Crystal record: MgCuSiO4 (Imma)

MgCuSiO4 was derived from MgZnHfO4 (Imma) by replacing Zn by Cu, then replacing Hf by Si.

Method
VASP relaxed the cell in r2SCAN, with PBE PAW potentials (O, Mg, Si, Cu), a 520 eV cutoff, Gaussian smearing of 0.1 eV. That geometry also served for the hybrid HSE06 (VASP). A copy was also relaxed with PBEsol (VASP).

Computing times, on virtual CPUs of a shared Intel Xeon server
Method | k-points | One run
r2SCAN (VASP) | 7×7×7 | 7.7 min on 16 CPUs
PBEsol (VASP) | 7×7×7 | 2.3 min on 6 CPUs
HSE06 (VASP) | 6×6×6 | 2 h on 16 CPUs
One run is the wall time to compute the 14-atom cell from scratch, at fixed geometry with those k-points, plus any analysis of its bands, orbitals and charges, which differs between methods. HSE06 (VASP) takes its exact exchange from every second k-point along each axis.

Bulk MgCuSiO4 was computed with parallel spins. At its relaxed geometry under PBEsol, one antiparallel start ends within 15 meV per magnetic atom, so the true order is left open.

Structure
{"space_group": "Imma (No. 74)", "abc_angstrom": [5.513, 5.833, 8.365], "angles": [90, 90, 90], "sites": [["O", "8i", 0.2433, 0.75, 0.039], ["O", "8h", 0, 0.542, 0.2451], ["Mg", "4a", 0, 0, 0], ["Cu", "4e", 0, 0.25, 0.3926], ["Si", "4d", 0.25, 0.25, 0.75]]}

Properties
Property | Method and value
Band gap (eV) | r2SCAN gives 0.34, HSE06 gives 2.87, PBEsol gives 0.00
Formation energy (eV/atom) | r2SCAN gives −2.257, PBEsol gives −2.099
Spin moment per atom (μB) | r2SCAN gives 0.14, HSE06 gives 0.14, PBEsol gives 0.14
Volume per atom (Å³) | r2SCAN gives 9.61, PBEsol gives 9.61

In r2SCAN the valence edge is mainly Cu d and O p; the conduction edge is mainly Cu d and O p. PBEsol+DMFT in the program w2dynamics has no result, as its Monte Carlo chains kept copper's hole in too low an orbital.

Stability
At 0 K, the machine-learned potential MACE-MPA-0 finds no imaginary vibration at the zone centre.